Computed properties of BaPd2Sn (R-3m)

This crystal was modelled from BaRh2Sn (R-3m) by replacing Rh by Pd.

Our DFT code relaxed the cell in r2SCAN, with our DFT code's soft PAW datasets, plane waves to 500 eV, Gaussian smearing of 0.1 eV. A copy was also relaxed with the hybrid HSE06 (our DFT code), PBEsol (our DFT code) and the machine-learned potential MACE-MPA-0.

Computing times, on virtual CPUs of a shared AMD EPYC server
Method | k-points | One run
r2SCAN (our DFT code) | 11×11×11 | 79 s on 1 CPU
r2SCAN (VASP) | 11×11×11 | not given
PBEsol (our DFT code) | 11×11×11 | 58 s on 1 CPU
SCAN+rVV10 (VASP) | 11×11×11 | not given
r2SCAN+D3(BJ)-ATM (our DFT code) | 11×11×11 | 51 s on 1 CPU
HSE06 (our DFT code) | 9×9×9 | 54 s on 8 CPUs
MACE-MPA-0 | n/a | under 1 s on 1 CPU
PBEsol+DMFT (w2dynamics) | 10×10×10 | not given
One run is the wall time to compute the 4-atom cell from scratch, at fixed geometry with those k-points, plus any analysis of its bands, orbitals and charges, which differs between methods. DMFT's k-points and times are for primitive cells, which can have fewer atoms, and one run covers its bands and all the iterations of its loop.

The Fermi velocity is from interpolated bands, which at times puts it 10 to 20% too low. HSE06 tends to make a metal's bands too wide and its moments too large, so a GGA is often nearer to measurement. The density of states is a broadened average over interpolated bands, and can be 20% or more from the value at the Fermi level itself.

Property | r2SCAN | HSE06 | PBEsol | MACE-MPA-0
Formation energy (eV/atom) | −0.739 | −0.848 | −0.695 | −0.692
Volume per atom (Å³) | 25.98 | 26.06 | 25.09 | 26.82
Bulk modulus (GPa) | n/a | n/a | 60 | 44
Density of states at E_F (states/eV per atom) | 0.58 | 0.53 | 0.60 | n/a
Shear modulus (GPa) | n/a | n/a | 24 | 22
Debye temperature from elasticity (K) | n/a | n/a | 201 | 192
Highest phonon at Γ (cm⁻¹) | 183 | 180 | 190 | 159
Mean Fermi velocity (10⁵ m/s) | 6.2 | 6.4 | 5.9 | n/a

It has no band gap in r2SCAN, and the states at the Fermi level are mainly Sn p and Pd d. It has none in HSE06 either. Dynamical mean-field theory (PBEsol+DMFT in w2dynamics; U = 5.1 eV and J = 0.7 eV on Pd d) describes the paramagnet at 600 K. Such results depend on U and J. The paramagnet is a Fermi liquid. It has a mass enhancement of 1.0 and no large unscreened d moment.

At 0 K, r2SCAN finds no imaginary vibration at the zone centre.

The crystal is trigonal, R-3m (No. 166, hexagonal axes), with a = 4.633 Å, c = 16.766 Å. Its sites are Pd 6c (0, 0, 0.1947); Sn 3b (0, 0, 1/2); Ba 3a (0, 0, 0).